Relaxed structures: Ga8P3As3Sb2

In Ga8P3As3Sb2, one Ga atom in 16 (next to 4 As) was replaced by Cd or Sn. All runs used one cell of 32 atoms, in which the atoms and the lattice relaxed.

Cd substituting for Ga (next to 4 As) in Ga8P3As3Sb2 (Amm2), 1 in 16, relaxed in r2SCAN:
32
Lattice="-8.0176 0 0 0 -8.0953 0 4.0088 4.0477 11.555" pbc="T T T"
Ga 0 0 0.016
Ga -4.009 0 0.084
Sb -6.039 -4.048 1.4
Sb -1.979 -4.048 1.4
P -6.05 0 1.391
P -1.967 0 1.391
Ga -6.029 -6.231 2.854
Ga -1.988 -6.231 2.854
Ga -6.029 -1.865 2.854
Ga -1.988 -1.865 2.854
As -4.009 -6.157 4.21
As -4.009 -1.938 4.21
As 0 -6.077 4.327
As 0 -2.018 4.327
Ga -4.009 0 5.645
Cd -4.009 -4.048 5.735
Ga 0 0 5.686
Ga 0 -4.048 5.84
As -1.953 -4.048 7.298
As 1.953 -4.048 7.298
Sb -2.012 0 7.346
Sb 2.012 0 7.346
Ga -1.971 -2.17 8.821
Ga 1.971 -2.17 8.821
Ga -1.971 2.17 8.821
Ga 1.971 2.17 8.821
P -4.009 -2.112 10.118
P -4.009 2.112 10.118
P 0 -2.092 10.195
P 0 2.092 10.195
Ga -4.009 0 11.264
Ga 0 0 11.343

Cd substituting for Ga (next to 4 As) in Ga8P3As3Sb2 (Amm2), 1 in 16, relaxed in PBEsol:
32
Lattice="-7.991 0 0 0 -8.0744 0 3.9955 4.0372 11.5193" pbc="T T T"
Ga 0 0 0.015
Ga -3.996 0 0.086
Sb -6.022 -4.037 1.398
Sb -1.969 -4.037 1.398
P -6.03 0 1.384
P -1.961 0 1.384
Ga -6.01 -6.218 2.844
Ga -1.981 -6.218 2.844
Ga -6.01 -1.857 2.844
Ga -1.981 -1.857 2.844
As -3.996 -6.133 4.203
As -3.996 -1.942 4.203
As 0 -6.059 4.314
As 0 -2.015 4.314
Ga -3.996 0 5.632
Cd -3.996 -4.037 5.712
Ga 0 0 5.675
Ga 0 -4.037 5.818
As -1.955 -4.037 7.264
As 1.955 -4.037 7.264
Sb -2.007 0 7.332
Sb 2.007 0 7.332
Ga -1.964 -2.168 8.795
Ga 1.964 -2.168 8.795
Ga -1.964 2.168 8.795
Ga 1.964 2.168 8.795
P -3.996 -2.109 10.085
P -3.996 2.109 10.085
P 0 -2.09 10.165
P 0 2.09 10.165
Ga -3.996 0 11.219
Ga 0 0 11.303

Sn substituting for Ga (next to 4 As) in Ga8P3As3Sb2 (Amm2), 1 in 16, relaxed in r2SCAN:
32
Lattice="-8.1489 0 0 0 -8.1451 0 4.0744 4.0726 11.4538" pbc="T T T"
Ga 0 0 0.036
Ga -4.074 0 0.077
Sb -6.12 -4.073 1.351
Sb -2.029 -4.073 1.351
P -6.134 0 1.385
P -2.015 0 1.385
Ga -6.15 -6.248 2.809
Ga -1.999 -6.248 2.809
Ga -6.15 -1.897 2.809
Ga -1.999 -1.897 2.809
As -4.074 -6.265 4.166
As -4.074 -1.88 4.166
As 0 -6.14 4.27
As 0 -2.005 4.27
Sn -4.074 -4.073 5.683
Ga 0 -4.073 5.682
Ga -4.074 0 5.71
Ga 0 0 5.676
As -1.927 -4.073 7.242
As 1.927 -4.073 7.242
Sb -2.025 0 7.279
Sb 2.025 0 7.279
Ga -2.022 -2.149 8.772
Ga 2.022 -2.149 8.772
Ga -2.022 2.149 8.772
Ga 2.022 2.149 8.772
P -4.074 -2.129 10.045
P -4.074 2.129 10.045
P 0 -2.121 10.086
P 0 2.121 10.086
Ga -4.074 0 11.195
Ga 0 0 11.231

Sn substituting for Ga (next to 4 As) in Ga8P3As3Sb2 (Amm2), 1 in 16, relaxed in PBEsol:
32
Lattice="-8.1325 0 0 0 -8.1265 0 4.0663 4.0632 11.407" pbc="T T T"
Ga 0 0 0.045
Ga -4.066 0 0.081
Sb -6.106 -4.063 1.336
Sb -2.026 -4.063 1.336
P -6.118 0 1.38
P -2.015 0 1.38
Ga -6.139 -6.23 2.794
Ga -1.994 -6.23 2.794
Ga -6.139 -1.896 2.794
Ga -1.994 -1.896 2.794
As -4.066 -6.245 4.15
As 0 -6.128 4.249
As 0 -1.998 4.249
As -4.066 -1.881 4.15
Ga 0 -4.063 5.644
Sn -4.066 -4.063 5.664
Ga -4.066 0 5.698
Ga 0 0 5.658
As -1.919 -4.063 7.206
As 1.919 -4.063 7.206
Sb -2.02 0 7.262
Sb 2.02 0 7.262
Ga -2.021 -2.149 8.742
Ga 2.021 -2.149 8.742
Ga -2.021 2.149 8.742
Ga 2.021 2.149 8.742
P -4.066 -2.13 10.008
P 0 -2.123 10.044
P -4.066 2.13 10.008
P 0 2.123 10.044
Ga -4.066 0 11.138
Ga 0 0 11.168
